Relaxed structures: Ta2NbVO10

One point defect at a time was put into Ta2NbVO10: O vacancy (site 1 of 6); O vacancy (site 2 of 6); V interstitial. The perfect cell has 28 atoms. Its lattice was held, and the atoms relaxed.

Ta2NbVO10 (Amm2), relaxed in HSE06:
{"group": "Amm2", "cell": {"a": 7.001, "b": 7.04, "c": 9.218}, "sites": [["Nb", "2a", 0, 0, 0.1974], ["O", "2a", 0, 0, 0.9836], ["O", "2b", 0.5, 0, 0.5061], ["O", "4c", 0.2103, 0, 0.7077], ["O", "4c", 0.2847, 0, 0.1817], ["O", "4d", 0, 0.2196, 0.3004], ["O", "4e", 0.5, 0.2211, 0.8148], ["Ta", "2b", 0.5, 0, 0.2956], ["Ta", "2b", 0.5, 0, 0.7085], ["V", "2a", 0, 0, 0.7995]]}

Ta2NbVO10 (Amm2), relaxed in PBEsol:
{"group": "Amm2", "cell": {"a": 7.005, "b": 7.029, "c": 9.258}, "sites": [["Nb", "2a", 0, 0, 0.1964], ["O", "2a", 0, 0, 0.9851], ["O", "2b", 0.5, 0, 0.5057], ["O", "4c", 0.2125, 0, 0.7061], ["O", "4c", 0.2842, 0, 0.1821], ["O", "4d", 0, 0.2224, 0.3], ["O", "4e", 0.5, 0.2211, 0.8163], ["Ta", "2b", 0.5, 0, 0.2965], ["Ta", "2b", 0.5, 0, 0.7082], ["V", "2a", 0, 0, 0.799]]}

A neutral O vacancy (site 1 of 6) in Ta2NbVO10 (Amm2), 28-atom cell, spin-polarized, relaxed in HSE06:
27
Lattice="0 -7.0403 0 7.0013 -3.5202 4.6089 -7.0013 3.5202 4.6089" pbc="T T T"
O 1.831 -7.04 1.616
O -1.831 0 1.616
O -1.451 -3.52 2.008
O 1.451 -3.52 2.008
Nb 0 0 2.242
Ta 3.449 -7.04 2.693
Ta -3.449 0 2.693
O -3.449 -5.087 2.8
O 3.449 -5.087 2.8
O -3.449 -1.953 2.8
O 3.449 -1.953 2.8
V 0 -3.52 2.924
O 0 -5.556 3.217
O 0 -1.484 3.217
O 3.773 -7.04 4.552
O -3.773 0 4.552
O 0 -3.52 4.787
O 1.61 -7.04 6.119
O -1.61 0 6.119
Ta 3.563 -7.04 6.428
O -1.982 -3.52 6.403
O 1.982 -3.52 6.403
Ta -3.563 0 6.428
Nb 0 -3.52 6.565
V 0 0 6.803
O 0 -5.266 7.383
O 0 -1.774 7.383

A neutral O vacancy (site 1 of 6) in Ta2NbVO10 (Amm2), 28-atom cell, spin-polarized, relaxed in PBEsol:
27
Lattice="0 -7.0289 0 7.0055 -3.5145 4.6291 -7.0055 3.5145 4.6291" pbc="T T T"
O 1.812 -7.029 1.612
O -1.812 0 1.612
O -1.408 -3.514 1.997
O 1.408 -3.514 1.997
Nb 0 0 2.268
Ta 3.441 -7.029 2.701
Ta -3.441 0 2.701
O -3.396 -5.08 2.809
O 3.396 -5.08 2.809
O -3.396 -1.949 2.809
O 3.396 -1.949 2.809
V 0 -3.514 2.953
O 0 -5.519 3.247
O 0 -1.51 3.247
O 3.8 -7.029 4.561
O -3.8 0 4.561
O 0 -3.514 4.774
O 1.64 -7.029 6.187
O -1.64 0 6.187
Ta 3.559 -7.029 6.439
O -1.988 -3.514 6.421
O 1.988 -3.514 6.421
Ta -3.559 0 6.439
Nb 0 -3.514 6.59
V 0 0 6.873
O 0 -5.249 7.423
O 0 -1.78 7.423

A neutral O vacancy (site 1 of 6) in Ta2NbVO10 (Amm2), 28-atom cell, spin-polarized, relaxed in r2SCAN:
27
Lattice="0 -7.0333 0 7.0048 -3.5167 4.6223 -7.0048 3.5167 4.6223" pbc="T T T"
O 1.838 -7.033 1.606
O -1.838 0 1.606
O -1.447 -3.517 1.996
O 1.447 -3.517 1.996
Nb 0 0 2.235
Ta 3.449 -7.033 2.703
Ta -3.449 0 2.703
O -3.444 -5.079 2.822
O 3.444 -5.079 2.822
O -3.444 -1.955 2.822
O 3.444 -1.955 2.822
V 0 -3.517 2.934
O 0 -5.545 3.229
O 0 -1.488 3.229
O 3.787 -7.033 4.565
O -3.787 0 4.565
O 0 -3.517 4.791
O 1.615 -7.033 6.133
O -1.615 0 6.133
Ta 3.566 -7.033 6.445
O -1.988 -3.517 6.409
O 1.988 -3.517 6.409
Ta -3.566 0 6.445
Nb 0 -3.517 6.586
V 0 0 6.836
O 0 -5.264 7.426
O 0 -1.77 7.426

A neutral O vacancy (site 2 of 6) in Ta2NbVO10 (Amm2), 28-atom cell, spin-polarized, relaxed in HSE06:
27
Lattice="0 -7.0403 0 7.0013 -3.5202 4.6089 -7.0013 3.5202 4.6089" pbc="T T T"
O -2.096 0 1.566
O -1.491 -3.52 1.833
Nb -0.127 0 1.864
O 1.858 -7.04 1.989
O 1.798 -3.52 2.491
Ta -3.503 0 2.7
Ta 3.403 -7.04 2.846
O -0.119 -5.497 2.825
V -0.134 -3.52 2.837
O -0.119 -1.543 2.825
O -3.435 -5.11 2.98
O -3.435 -1.931 2.98
O -6.952 -3.52 4.579
O -0.495 -3.52 4.634
O 3.376 -7.04 4.699
O -3.747 0 4.661
O 2.096 -3.52 6.101
Nb 0.206 -3.52 6.359
Ta -3.46 0 6.439
O -1.439 0 6.446
O 1.581 -7.04 6.608
Ta 3.433 -7.04 6.627
O -3.001 -5.181 6.892
O -3.001 -1.86 6.892
O -0.076 -4.994 7.341
O -0.076 -2.046 7.341
V -0.06 0 7.409

A neutral O vacancy (site 2 of 6) in Ta2NbVO10 (Amm2), 28-atom cell, spin-polarized, relaxed in PBEsol:
27
Lattice="0 -7.0289 0 7.0055 -3.5145 4.6291 -7.0055 3.5145 4.6291" pbc="T T T"
O -2.118 0 1.59
Nb -0.138 0 1.846
O 1.859 -7.029 1.908
O -1.555 -3.514 1.852
O 1.83 -3.514 2.528
Ta -3.53 0 2.73
O -0.113 -5.466 2.798
O -0.113 -1.563 2.798
Ta 3.365 -7.029 2.863
V -0.063 -3.514 2.884
O -3.501 -5.101 3.01
O -3.501 -1.928 3.01
O -0.474 -3.514 4.647
O 3.268 -7.029 4.721
O -3.719 0 4.705
O 2.072 -3.514 6.123
Nb 0.197 -3.514 6.397
Ta -3.41 0 6.484
O -1.407 0 6.452
Ta 3.54 -7.029 6.641
O 1.551 -7.029 6.66
O -2.969 -5.161 6.959
O -2.969 -1.868 6.959
O -0.062 -5.018 7.38
O -0.062 -2.01 7.38
V 0.001 0 7.422
O 0 0 9.181

A neutral O vacancy (site 2 of 6) in Ta2NbVO10 (Amm2), 28-atom cell, spin-polarized, relaxed in r2SCAN:
27
Lattice="0 -7.0333 0 7.0048 -3.5167 4.6223 -7.0048 3.5167 4.6223" pbc="T T T"
O -2.106 0 1.562
O -1.488 -3.517 1.818
Nb -0.133 0 1.876
O 1.862 -7.033 1.965
O 1.809 -3.517 2.515
Ta -3.512 0 2.709
Ta 3.402 -7.033 2.849
O -0.12 -5.49 2.857
V -0.13 -3.517 2.857
O -0.12 -1.544 2.857
O -3.429 -5.102 2.999
O -3.429 -1.931 2.999
O -0.522 -3.517 4.648
O 3.363 -7.033 4.706
O -3.772 0 4.676
O 2.092 -3.517 6.112
Nb 0.193 -3.517 6.382
O -1.427 0 6.42
Ta -3.449 0 6.452
O 1.584 -7.033 6.63
Ta 3.448 -7.033 6.64
O -2.981 -5.171 6.908
O -2.981 -1.862 6.908
O -0.075 -4.997 7.381
O -0.075 -2.036 7.381
V -0.058 0 7.429
O 0.037 -7.033 9.207

A neutral V interstitial in Ta2NbVO10 (Amm2), 28-atom cell, spin-polarized, relaxed in HSE06:
29
Lattice="0 -7.0403 0 7.0013 -3.5202 4.6089 -7.0013 3.5202 4.6089" pbc="T T T"
O -2.068 0.407 1.454
O -1.357 -3.934 1.582
O 1.944 -7.142 1.652
O 1.489 -3.692 1.93
Nb 0.012 -0.08 1.913
O -3.035 -1.848 2.645
Ta 3.491 -7.087 2.652
O -0.194 -1.694 2.663
Ta -3.487 0.07 2.747
V 0.083 -3.701 2.788
O 3.472 -2.031 2.845
O -3.554 -4.99 2.923
O 3.461 -5.172 2.992
O -0.008 -5.72 3.055
O 6.882 -10.207 4.612
O 3.803 -7.348 4.605
O 0.078 -3.513 4.604
O -3.599 -0.088 4.628
V 5.559 -8.691 4.826
O -2.116 -3.432 6.114
O 1.657 -6.689 6.428
O -1.565 0.007 6.423
Ta 3.473 -6.98 6.469
Nb -0.1 -3.43 6.451
Ta -3.4 -0.106 6.514
O 1.899 -3.676 6.595
O 0.021 -1.852 7.251
V 0.023 -6.926 7.351
O -0.526 -4.779 7.742

A neutral V interstitial in Ta2NbVO10 (Amm2), 28-atom cell, spin-polarized, relaxed in PBEsol:
29
Lattice="0 -7.0289 0 7.0055 -3.5145 4.6291 -7.0055 3.5145 4.6291" pbc="T T T"
O -2.046 0.393 1.489
O 1.953 -7.092 1.629
O -1.366 -3.943 1.63
O 1.505 -3.694 1.943
Nb 0.018 -0.062 1.901
O -0.179 -1.701 2.644
Ta 3.492 -7.069 2.674
O -3.052 -1.874 2.652
V 0.046 -3.712 2.797
Ta -3.47 0.055 2.76
O 3.454 -2.015 2.869
O 3.482 -5.155 3.029
O -3.561 -4.998 2.957
O 0.023 -5.687 3.08
O 6.857 -10.232 4.574
O 3.798 -7.322 4.634
O 0.059 -3.489 4.589
O -3.565 -0.115 4.65
V 5.604 -8.692 4.838
O -2.095 -3.434 6.168
Ta 3.455 -6.999 6.495
O 1.606 -6.703 6.5
Nb -0.084 -3.41 6.471
Ta -3.464 -0.103 6.549
O -1.57 0.038 6.484
O 1.91 -3.647 6.601
O 0.017 -1.788 7.265
V -0.023 -6.9 7.366
O -0.46 -4.788 7.767

A neutral V interstitial in Ta2NbVO10 (Amm2), 28-atom cell, spin-polarized, relaxed in r2SCAN:
29
Lattice="0 -7.0333 0 7.0048 -3.5167 4.6223 -7.0048 3.5167 4.6223" pbc="T T T"
O -2.07 0.397 1.46
O 1.955 -7.113 1.642
O -1.357 -3.937 1.596
O 1.494 -3.711 1.915
Nb 0.016 -0.077 1.912
Ta 3.495 -7.073 2.665
O -3.029 -1.86 2.664
O -0.187 -1.705 2.664
V 0.077 -3.71 2.794
Ta -3.482 0.062 2.758
O -3.561 -4.988 2.943
O 3.465 -2.028 2.858
O 3.471 -5.159 3.028
O -0.008 -5.712 3.086
O 6.885 -10.21 4.607
O 3.798 -7.338 4.624
O 0.081 -3.495 4.601
O -3.597 -0.099 4.644
V 5.562 -8.688 4.837
O -2.118 -3.415 6.129
O -1.564 0.014 6.434
Ta 3.466 -6.981 6.489
O 1.64 -6.676 6.452
Nb -0.095 -3.417 6.467
Ta -3.415 -0.109 6.536
O 1.907 -3.679 6.604
O 0.032 -1.825 7.281
V 0.01 -6.903 7.364
O -0.527 -4.774 7.763
